Relaxed structures: NbMoPt2Al4

One point defect at a time was put into NbMoPt2Al4: Al vacancy (site 4 of 4); Nb-on-Mo antisite. The perfect cell has 32 atoms. Its lattice was held, and the atoms relaxed.

NbMoPt2Al4 (Pmm2), relaxed in r2SCAN:
{"group": "Pmm2", "cell": {"a": 3.588, "b": 4.013, "c": 8.549}, "sites": [["Al", "1b", 0, 0.5, 0.7566], ["Al", "1c", 0.5, 0, 0.2438], ["Al", "1c", 0.5, 0, 0.7505], ["Al", "1d", 0.5, 0.5, 0.0173], ["Mo", "1a", 0, 0, 0.9939], ["Nb", "1d", 0.5, 0.5, 0.4988], ["Pt", "1a", 0, 0, 0.4898], ["Pt", "1b", 0, 0.5, 0.2492]]}

NbMoPt2Al4 (Pmm2), relaxed in PBEsol:
{"group": "Pmm2", "cell": {"a": 3.547, "b": 4.041, "c": 8.508}, "sites": [["Al", "1b", 0, 0.5, 0.7581], ["Al", "1c", 0.5, 0, 0.2451], ["Al", "1c", 0.5, 0, 0.7492], ["Al", "1d", 0.5, 0.5, 0.017], ["Mo", "1a", 0, 0, 0.9955], ["Nb", "1d", 0.5, 0.5, 0.4997], ["Pt", "1a", 0, 0, 0.4862], ["Pt", "1b", 0, 0.5, 0.2492]]}

A neutral Al vacancy (site 4 of 4) in NbMoPt2Al4 (Pmm2), 32-atom cell, relaxed in r2SCAN:
{"group": "Fmm2", "cell": {"a": 8.025, "b": 14.353, "c": 17.099}, "sites": [["Al", "4a", 0, 0, 0.3708], ["Al", "8c", 0, 0.1161, 0.7481], ["Al", "8c", 0, 0.1304, 0.2423], ["Al", "8c", 0, 0.2483, 0.3737], ["Al", "16e", 0.2402, 0.1181, 0.874], ["Al", "16e", 0.2499, 0.1257, 0.1283], ["Mo", "8b", 0.25, 0.25, 0.2544], ["Mo", "8d", 0.2287, 0, 0.2479], ["Nb", "8c", 0, 0.1251, 0.5011], ["Nb", "8c", 0, 0.1256, 0.9998], ["Pt", "4a", 0, 0, 0.1182], ["Pt", "4a", 0, 0, 0.6261], ["Pt", "8b", 0.25, 0.25, 0.0099], ["Pt", "8c", 0, 0.2463, 0.6284], ["Pt", "8d", 0.2485, 0, 0.4982]]}

A neutral Al vacancy (site 4 of 4) in NbMoPt2Al4 (Pmm2), 32-atom cell, relaxed in PBEsol:
{"group": "Fmm2", "cell": {"a": 8.081, "b": 14.187, "c": 17.016}, "sites": [["Al", "4a", 0, 0, 0.3695], ["Al", "8c", 0, 0.1137, 0.7502], ["Al", "8c", 0, 0.1314, 0.2419], ["Al", "8c", 0, 0.2471, 0.3732], ["Al", "16e", 0.2381, 0.1167, 0.8745], ["Al", "16e", 0.2498, 0.1258, 0.1274], ["Mo", "8b", 0.25, 0.25, 0.2534], ["Mo", "8d", 0.2264, 0, 0.2464], ["Nb", "8c", 0, 0.1247, 0.5007], ["Nb", "8c", 0, 0.1263, 0], ["Pt", "4a", 0, 0, 0.1181], ["Pt", "4a", 0, 0, 0.627], ["Pt", "8b", 0.25, 0.25, 0.0102], ["Pt", "8c", 0, 0.2449, 0.6282], ["Pt", "8d", 0.2481, 0, 0.5007]]}

A neutral Nb-on-Mo antisite in NbMoPt2Al4 (Pmm2), 32-atom cell, relaxed in r2SCAN:
{"group": "Fmm2", "cell": {"a": 8.025, "b": 14.353, "c": 17.099}, "sites": [["Al", "8b", 0.25, 0.25, 0.1255], ["Al", "8c", 0, 0.1231, 0.1226], ["Al", "8c", 0, 0.125, 0.6186], ["Al", "8c", 0, 0.1293, 0.3756], ["Al", "8c", 0, 0.1482, 0.8822], ["Al", "8d", 0.2461, 0, 0.6187], ["Al", "16e", 0.2464, 0.1292, 0.4921], ["Mo", "4a", 0, 0, 0.5037], ["Mo", "8c", 0, 0.2492, 0.5044], ["Nb", "4a", 0, 0, 0.9923], ["Nb", "16e", 0.2052, 0.1176, 0.7482], ["Pt", "4a", 0, 0, 0.2394], ["Pt", "4a", 0, 0, 0.8104], ["Pt", "8b", 0.25, 0.25, 0.3697], ["Pt", "8c", 0, 0.2169, 0.2502], ["Pt", "8d", 0.2104, 0, 0.3789]]}

A neutral Nb-on-Mo antisite in NbMoPt2Al4 (Pmm2), 32-atom cell, relaxed in PBEsol:
{"group": "Fmm2", "cell": {"a": 8.081, "b": 14.187, "c": 17.016}, "sites": [["Al", "8b", 0.25, 0.25, 0.1246], ["Al", "8c", 0, 0.1225, 0.1232], ["Al", "8c", 0, 0.1251, 0.6197], ["Al", "8c", 0, 0.1266, 0.3757], ["Al", "8c", 0, 0.1482, 0.8801], ["Al", "8d", 0.2457, 0, 0.6186], ["Al", "16e", 0.2468, 0.1295, 0.492], ["Mo", "4a", 0, 0, 0.5029], ["Mo", "8c", 0, 0.2491, 0.5035], ["Nb", "4a", 0, 0, 0.9914], ["Nb", "16e", 0.2102, 0.1181, 0.7482], ["Pt", "4a", 0, 0, 0.2452], ["Pt", "4a", 0, 0, 0.8062], ["Pt", "8b", 0.25, 0.25, 0.3702], ["Pt", "8c", 0, 0.2183, 0.2514], ["Pt", "8d", 0.218, 0, 0.3798]]}
